Relaxed structures: NbMoCu3Al3

Shear strain was applied to NbMoCu3Al3 between [100] and [010]. The strain is the decrease of the right angle between them, in hundredths of a radian. Indices refer to the conventional cell of the ordered crystal (Pm). On the tetragonal axes of the simpler crystal in which Al and Cu aren't told apart, [010] is of the type <100> and [100] is of the type <100>. Only the atoms relaxed in the strained cells.

NbMoCu3Al3 (Pm), +1.5% shear strain between [100] and [010], relaxed in PBE (VASP):
16
Lattice="7.6876 0.0577 0.0004 -0.029 -3.8666 0 0.0518 0.0004 -7.8304" pbc="T T T"
Al 5.766 -3.823 -5.96
Al 7.712 -1.875 -6.012
Al 1.975 0.014 -5.957
Al 3.868 -1.905 -5.931
Al 0.02 -3.866 -3.759
Nb 1.909 -1.922 -3.798
Nb 5.829 -1.886 -3.815
Cu 3.859 0.027 -3.751
Al 5.681 -3.82 -1.854
Cu 0.019 -1.934 -1.881
Cu 3.823 -1.902 -1.912
Cu 1.961 0.012 -1.914
Cu 1.912 -1.919 -0.142
Cu 5.746 -1.89 -0.134
Mo 0.027 0 -0.097
Mo 3.813 0.028 -0.064

NbMoCu3Al3 (Pm), +3% shear strain between [100] and [010], relaxed in PBE (VASP):
16
Lattice="7.6876 0.1153 0.0004 -0.058 -3.8666 0 0.0518 0.0008 -7.8304" pbc="T T T"
Al 5.737 -3.778 -5.96
Al 0.01 -1.931 -6.012
Al 1.975 0.028 -5.957
Al 3.854 -1.878 -5.931
Al -0.009 -3.865 -3.759
Nb 1.894 -1.911 -3.798
Nb 5.814 -1.839 -3.815
Cu 3.858 0.055 -3.75
Al 5.653 -3.774 -1.854
Cu 0.005 -1.935 -1.881
Cu 3.809 -1.871 -1.912
Cu 1.96 0.025 -1.913
Mo -0.031 -3.866 -0.096
Cu 1.898 -1.905 -0.142
Cu 5.732 -1.846 -0.135
Mo 3.813 0.056 -0.064

NbMoCu3Al3 (Pm), +4.5% shear strain between [100] and [010], relaxed in PBE (VASP):
16
Lattice="7.6876 0.173 0.0004 -0.087 -3.8666 0 0.0518 0.0012 -7.8304" pbc="T T T"
Al 5.708 -3.734 -5.96
Al -0.004 -1.93 -6.012
Al 1.975 0.043 -5.957
Al 3.839 -1.85 -5.932
Al -0.038 -3.864 -3.76
Nb 1.881 -1.899 -3.798
Nb 5.798 -1.791 -3.816
Cu 3.858 0.082 -3.748
Al 5.626 -3.728 -1.855
Cu -0.01 -1.936 -1.881
Cu 3.795 -1.841 -1.912
Cu 1.959 0.037 -1.913
Mo -0.06 -3.865 -0.096
Cu 1.884 -1.891 -0.142
Cu 5.718 -1.803 -0.135
Mo 3.814 0.083 -0.065
